Relaxed structures: YVO4

In YVO4, one V atom in 6 was replaced by Al, Sc or Se. All runs used one cell of 36 atoms, in which the atoms and the lattice relaxed.

Al substituting for V in YVO4 (I41/amd), 1 in 6, spin-polarized, relaxed in r2SCAN:
{"group": "I-4m2", "cell": {"a": 7.125, "c": 18.929}, "sites": [["Al", "2c", 0, 0.5, 0.25], ["O", "8i", 0, 0.1844, 0.7752], ["O", "8i", 0, 0.1845, 0.1098], ["O", "8i", 0, 0.185, 0.443], ["O", "8i", 0, 0.3129, 0.3094], ["O", "8i", 0, 0.315, 0.9743], ["O", "8i", 0, 0.3165, 0.641], ["V", "2b", 0, 0, 0.5], ["V", "4e", 0, 0, 0.1676], ["V", "4f", 0, 0.5, 0.5831], ["Y", "2a", 0, 0, 0], ["Y", "2d", 0, 0.5, 0.75], ["Y", "4e", 0, 0, 0.3341], ["Y", "4f", 0, 0.5, 0.084]]}

Al substituting for V in YVO4 (I41/amd), 1 in 6, spin-polarized, relaxed in PBEsol:
{"group": "I-4m2", "cell": {"a": 7.097, "c": 18.824}, "sites": [["Al", "2c", 0, 0.5, 0.25], ["O", "8i", 0, 0.1846, 0.1091], ["O", "8i", 0, 0.1848, 0.7749], ["O", "8i", 0, 0.1857, 0.4427], ["O", "8i", 0, 0.3132, 0.3105], ["O", "8i", 0, 0.3144, 0.9745], ["O", "8i", 0, 0.3159, 0.6415], ["V", "2b", 0, 0, 0.5], ["V", "4e", 0, 0, 0.1673], ["V", "4f", 0, 0.5, 0.5832], ["Y", "2a", 0, 0, 0], ["Y", "2d", 0, 0.5, 0.75], ["Y", "4e", 0, 0, 0.3338], ["Y", "4f", 0, 0.5, 0.0841]]}

Al substituting for V in YVO4 (I41/amd), 1 in 6, spin-polarized, relaxed in r2SCAN+rVV10:
{"group": "I-4m2", "cell": {"a": 7.101, "c": 18.897}, "sites": [["Al", "2c", 0, 0.5, 0.25], ["O", "8i", 0, 0.1849, 0.7751], ["O", "8i", 0, 0.1849, 0.1098], ["O", "8i", 0, 0.1855, 0.4429], ["O", "8i", 0, 0.3126, 0.3094], ["O", "8i", 0, 0.3146, 0.9744], ["O", "8i", 0, 0.316, 0.6411], ["V", "2b", 0, 0, 0.5], ["V", "4e", 0, 0, 0.1676], ["V", "4f", 0, 0.5, 0.5831], ["Y", "2a", 0, 0, 0], ["Y", "2d", 0, 0.5, 0.75], ["Y", "4e", 0, 0, 0.3341], ["Y", "4f", 0, 0.5, 0.084]]}

Sc substituting for V in YVO4 (I41/amd), 1 in 6, spin-polarized, relaxed in r2SCAN:
{"group": "I-4m2", "cell": {"a": 7.154, "c": 19.221}, "sites": [["O", "8i", 0, 0.1837, 0.775], ["O", "8i", 0, 0.1839, 0.1108], ["O", "8i", 0, 0.1853, 0.4449], ["O", "8i", 0, 0.3059, 0.3198], ["O", "8i", 0, 0.3147, 0.9731], ["O", "8i", 0, 0.3179, 0.6409], ["Sc", "2c", 0, 0.5, 0.25], ["V", "2b", 0, 0, 0.5], ["V", "4e", 0, 0, 0.1681], ["V", "4f", 0, 0.5, 0.5836], ["Y", "2a", 0, 0, 0], ["Y", "2d", 0, 0.5, 0.75], ["Y", "4e", 0, 0, 0.3384], ["Y", "4f", 0, 0.5, 0.081]]}

Sc substituting for V in YVO4 (I41/amd), 1 in 6, spin-polarized, relaxed in PBEsol:
{"group": "I-4m2", "cell": {"a": 7.125, "c": 19.088}, "sites": [["O", "8i", 0, 0.1839, 0.1097], ["O", "8i", 0, 0.1844, 0.775], ["O", "8i", 0, 0.1865, 0.4448], ["O", "8i", 0, 0.3058, 0.3201], ["O", "8i", 0, 0.314, 0.9734], ["O", "8i", 0, 0.3171, 0.6414], ["Sc", "2c", 0, 0.5, 0.25], ["V", "2b", 0, 0, 0.5], ["V", "4e", 0, 0, 0.1676], ["V", "4f", 0, 0.5, 0.5837], ["Y", "2a", 0, 0, 0], ["Y", "2d", 0, 0.5, 0.75], ["Y", "4e", 0, 0, 0.3371], ["Y", "4f", 0, 0.5, 0.0816]]}

Sc substituting for V in YVO4 (I41/amd), 1 in 6, spin-polarized, relaxed in r2SCAN+rVV10:
{"group": "I-4m2", "cell": {"a": 7.13, "c": 19.187}, "sites": [["O", "8i", 0, 0.1841, 0.775], ["O", "8i", 0, 0.1844, 0.1107], ["O", "8i", 0, 0.1858, 0.4449], ["O", "8i", 0, 0.3058, 0.3199], ["O", "8i", 0, 0.3142, 0.9731], ["O", "8i", 0, 0.3175, 0.641], ["Sc", "2c", 0, 0.5, 0.25], ["V", "2b", 0, 0, 0.5], ["V", "4e", 0, 0, 0.1681], ["V", "4f", 0, 0.5, 0.5836], ["Y", "2a", 0, 0, 0], ["Y", "2d", 0, 0.5, 0.75], ["Y", "4e", 0, 0, 0.3383], ["Y", "4f", 0, 0.5, 0.081]]}

Se substituting for V in YVO4 (I41/amd), 1 in 6, spin-polarized, relaxed in r2SCAN:
{"group": "I-4m2", "cell": {"a": 7.136, "c": 18.955}, "sites": [["O", "8i", 0, 0.1834, 0.7759], ["O", "8i", 0, 0.1835, 0.1082], ["O", "8i", 0, 0.1838, 0.4424], ["O", "8i", 0, 0.316, 0.9735], ["O", "8i", 0, 0.3161, 0.6418], ["O", "8i", 0, 0.3163, 0.3129], ["Se", "2c", 0, 0.5, 0.25], ["V", "2b", 0, 0, 0.5], ["V", "4e", 0, 0, 0.166], ["V", "4f", 0, 0.5, 0.5842], ["Y", "2a", 0, 0, 0], ["Y", "2d", 0, 0.5, 0.75], ["Y", "4e", 0, 0, 0.3332], ["Y", "4f", 0, 0.5, 0.0807]]}

Se substituting for V in YVO4 (I41/amd), 1 in 6, spin-polarized, relaxed in PBEsol:
{"group": "I-4m2", "cell": {"a": 7.116, "c": 18.825}, "sites": [["O", "8i", 0, 0.1839, 0.7755], ["O", "8i", 0, 0.1841, 0.1078], ["O", "8i", 0, 0.1845, 0.442], ["O", "8i", 0, 0.3154, 0.3135], ["O", "8i", 0, 0.3155, 0.9737], ["O", "8i", 0, 0.3156, 0.6423], ["Se", "2c", 0, 0.5, 0.25], ["V", "2b", 0, 0, 0.5], ["V", "4e", 0, 0, 0.1659], ["V", "4f", 0, 0.5, 0.5844], ["Y", "2a", 0, 0, 0], ["Y", "2d", 0, 0.5, 0.75], ["Y", "4e", 0, 0, 0.3331], ["Y", "4f", 0, 0.5, 0.0804]]}

Se substituting for V in YVO4 (I41/amd), 1 in 6, spin-polarized, relaxed in r2SCAN+rVV10:
{"group": "I-4m2", "cell": {"a": 7.111, "c": 18.925}, "sites": [["O", "8i", 0, 0.1839, 0.7758], ["O", "8i", 0, 0.184, 0.1082], ["O", "8i", 0, 0.1843, 0.4424], ["O", "8i", 0, 0.3155, 0.9735], ["O", "8i", 0, 0.3156, 0.6418], ["O", "8i", 0, 0.3159, 0.3129], ["Se", "2c", 0, 0.5, 0.25], ["V", "2b", 0, 0, 0.5], ["V", "4e", 0, 0, 0.166], ["V", "4f", 0, 0.5, 0.5842], ["Y", "2a", 0, 0, 0], ["Y", "2d", 0, 0.5, 0.75], ["Y", "4e", 0, 0, 0.3332], ["Y", "4f", 0, 0.5, 0.0807]]}
